Relaxed structures: CaLa2Pd

Films of CaLa2Pd were cut with (001), (100) or (110) faces. Each has the bulk's composition, and bare surfaces. Indices refer to the conventional cell of the ordered crystal (Pnma). The in-plane lattice was held at the bulk's, and all atoms relaxed.

CaLa2Pd (Pnma), relaxed in PBEsol:
{"group": "Pnma", "cell": {"a": 7.39, "b": 10.247, "c": 6.409}, "sites": [["Ca", "4c", 0.0319, 0.25, 0.1448], ["La", "8d", 0.1679, 0.0604, 0.6697], ["Pd", "4c", 0.1166, 0.75, 0.4046]]}

The (001) surface of CaLa2Pd (Pnma), 9.6 Å film, relaxed in r2SCAN:
24
Lattice="7.4871 0 0 0 10.4614 0 0 0 21.3884" pbc="T T F"
La 6.183 5.955 6.78
La 6.183 9.737 6.78
Ca 3.983 2.615 6.914
Pd 0.692 7.846 6.932
La 2.528 5.896 7.927
La 2.528 9.796 7.927
Ca 0.239 2.615 8.278
Pd 4.674 7.846 8.498
Pd 2.886 2.615 9.675
Ca 7.302 7.846 9.961
La 5.034 0.61 10.157
La 5.034 4.621 10.157
La 1.291 0.61 11.231
La 1.291 4.621 11.231
Ca 3.559 7.846 11.427
Pd 6.629 2.615 11.714
Pd 0.93 7.846 12.89
Ca 3.983 2.615 13.11
La 6.271 5.896 13.461
La 6.271 9.796 13.461
Ca 0.239 2.615 14.475
Pd 4.436 7.846 14.456
La 2.439 5.955 14.608
La 2.439 9.737 14.608

The (001) surface of CaLa2Pd (Pnma), 9.6 Å film, relaxed in PBEsol:
24
Lattice="7.3917 0 0 0 10.2465 0 0 0 21.3884" pbc="T T F"
La 6.092 5.814 6.848
La 6.092 9.556 6.848
Ca 3.933 2.562 6.986
Pd 0.694 7.685 6.981
La 2.485 5.743 8.022
La 2.485 9.627 8.022
Ca 0.223 2.562 8.331
Pd 4.615 7.685 8.517
Pd 2.858 2.562 9.708
Ca 7.219 7.685 9.97
La 4.984 0.575 10.164
La 4.984 4.548 10.164
La 1.288 0.575 11.224
La 1.288 4.548 11.224
Ca 3.523 7.685 11.418
Pd 6.554 2.562 11.681
Pd 0.919 7.685 12.872
Ca 3.919 2.562 13.058
La 6.181 5.743 13.366
La 6.181 9.627 13.366
Ca 0.237 2.562 14.402
Pd 4.39 7.685 14.407
La 2.396 5.814 14.54
La 2.396 9.556 14.54

The (100) surface of CaLa2Pd (Pnma), 11.1 Å film, relaxed in r2SCAN:
24
Lattice="10.4614 0 0 0 6.5713 0 0 0 22.8749" pbc="T T F"
Ca 7.846 1.147 6.032
La 5.539 4.636 7.118
La 10.153 4.636 7.118
Ca 2.615 1.717 7.396
Pd 2.615 5.547 8.481
Pd 7.846 5.561 8.605
La 5.908 1.143 9.126
La 9.784 1.143 9.126
Pd 7.846 3.094 10.064
La 0.696 4.266 10.237
La 4.535 4.266 10.237
Ca 2.615 0.92 11.171
Ca 7.846 5.651 11.703
La 5.927 2.305 12.638
La 9.765 2.305 12.638
Pd 2.615 3.477 12.811
La 0.677 5.428 13.749
La 4.553 5.428 13.749
Pd 2.615 1.01 14.269
Pd 7.846 1.025 14.393
Ca 7.846 4.854 15.479
La 0.309 1.935 15.757
La 4.922 1.935 15.757
Ca 2.615 5.425 16.843

The (100) surface of CaLa2Pd (Pnma), 11.1 Å film, relaxed in PBEsol:
24
Lattice="10.2465 0 0 0 6.4085 0 0 0 22.8749" pbc="T T F"
Ca 7.685 1.1 6.143
La 5.427 4.487 7.185
La 9.942 4.487 7.185
Ca 2.562 1.711 7.427
Pd 2.562 5.386 8.494
Pd 7.685 5.386 8.676
La 5.751 1.096 9.159
La 9.619 1.096 9.159
Pd 7.685 2.981 10.11
La 0.674 4.136 10.26
La 4.449 4.136 10.26
Ca 2.562 0.86 11.165
Ca 7.685 5.548 11.71
La 5.797 2.272 12.615
La 9.573 2.272 12.615
Pd 2.562 3.427 12.765
La 0.627 5.313 13.716
La 4.496 5.313 13.716
Pd 2.562 1.023 14.199
Pd 7.685 1.023 14.381
Ca 7.685 4.697 15.448
La 0.304 1.922 15.69
La 4.819 1.922 15.69
Ca 2.562 5.309 16.732

The (110) surface of CaLa2Pd (Pnma), 9.0 Å film, relaxed in r2SCAN:
24
Lattice="6.5713 0 0 0 12.8645 0 0 0 21.7317" pbc="T T F"
Ca 5.592 1.923 6.694
La 5.231 10.84 6.784
La 4.527 5.805 7.231
Pd 6.252 8.431 7.413
Pd 0.35 0.154 8.488
La 2.188 2.697 8.526
Ca 1.052 6.437 9.122
La 1.474 10.39 9.089
La 4.476 8.676 9.645
Ca 4.305 12.697 9.751
Pd 3.896 5.736 9.898
La 5.585 3.339 10.227
La 0.986 0.716 11.505
Pd 2.676 11.183 11.834
Ca 2.266 4.223 11.981
La 2.095 8.244 12.087
La 5.097 6.529 12.642
Ca 5.519 10.482 12.609
La 4.384 1.358 13.206
Pd 6.222 3.901 13.243
Pd 0.319 8.488 14.319
La 2.044 11.114 14.501
La 1.34 6.08 14.948
Ca 0.979 2.132 15.038

The (110) surface of CaLa2Pd (Pnma), 9.0 Å film, relaxed in PBEsol:
24
Lattice="6.4085 0 0 0 12.6344 0 0 0 21.7317" pbc="T T F"
Ca 5.445 1.974 6.758
La 5.084 10.726 6.851
La 4.32 5.783 7.258
Pd 6.068 8.291 7.44
Pd 0.369 0.194 8.522
La 2.145 2.702 8.575
La 1.405 10.185 9.123
Ca 0.957 6.312 9.18
La 4.344 8.552 9.671
Ca 4.16 12.505 9.763
Pd 3.827 5.655 9.926
La 5.466 3.254 10.219
La 0.942 0.729 11.513
Pd 2.582 10.962 11.806
Ca 2.248 4.112 11.969
La 2.064 8.065 12.061
La 5.003 6.431 12.609
Ca 5.452 10.305 12.552
La 4.264 1.28 13.156
Pd 6.04 3.788 13.21
Pd 0.34 8.325 14.292
La 2.088 10.834 14.473
La 1.325 5.891 14.881
Ca 0.964 2.008 14.974
